Relaxed structures: ZrTaNb2N4

In ZrTaNb2N4, every Ta atom was replaced by Ti or V. Each began in the structure of ZrTaNb2N4, and the atoms and the lattice relaxed within its symmetry.

ZrTaNb2N4 (Pmm2), relaxed in r2SCAN:
{"group": "Pmm2", "cell": {"a": 3.013, "b": 5.566, "c": 5.222}, "sites": [["N", "2g", 0, 0.2428, 0.0017], ["N", "2h", 0.5, 0.2416, 0.4991], ["Nb", "1a", 0, 0, 0.3337], ["Nb", "1d", 0.5, 0.5, 0.1653], ["Ta", "1c", 0.5, 0, 0.8328], ["Zr", "1b", 0, 0.5, 0.6664]]}

ZrTiNb2N4 (Pmm2), relaxed in PBEsol:
{"group": "Pmm2", "cell": {"a": 2.995, "b": 5.386, "c": 5.208}, "sites": [["N", "2g", 0, 0.2439, 0.0026], ["N", "2h", 0.5, 0.242, 0.4972], ["Nb", "1a", 0, 0, 0.3306], ["Nb", "1d", 0.5, 0.5, 0.1657], ["Ti", "1c", 0.5, 0, 0.8378], ["Zr", "1b", 0, 0.5, 0.6664]]}

ZrVNb2N4 (Pmm2), held on the lattice of ZrTaNb2N4, relaxed in r2SCAN:
{"group": "Pmm2", "cell": {"a": 3.013, "b": 5.566, "c": 5.222}, "sites": [["N", "2g", 0, 0.2386, 0.001], ["N", "2h", 0.5, 0.2383, 0.4987], ["Nb", "1a", 0, 0, 0.3299], ["Nb", "1d", 0.5, 0.5, 0.163], ["V", "1c", 0.5, 0, 0.8399], ["Zr", "1b", 0, 0.5, 0.6677]]}

ZrVNb2N4 (Pmm2), held on the lattice of ZrTaNb2N4, relaxed in PBEsol:
{"group": "Pmm2", "cell": {"a": 2.999, "b": 5.504, "c": 5.2}, "sites": [["N", "2g", 0, 0.239, 0.0005], ["N", "2h", 0.5, 0.2385, 0.4997], ["Nb", "1a", 0, 0, 0.3306], ["Nb", "1d", 0.5, 0.5, 0.1638], ["V", "1c", 0.5, 0, 0.8375], ["Zr", "1b", 0, 0.5, 0.6678]]}
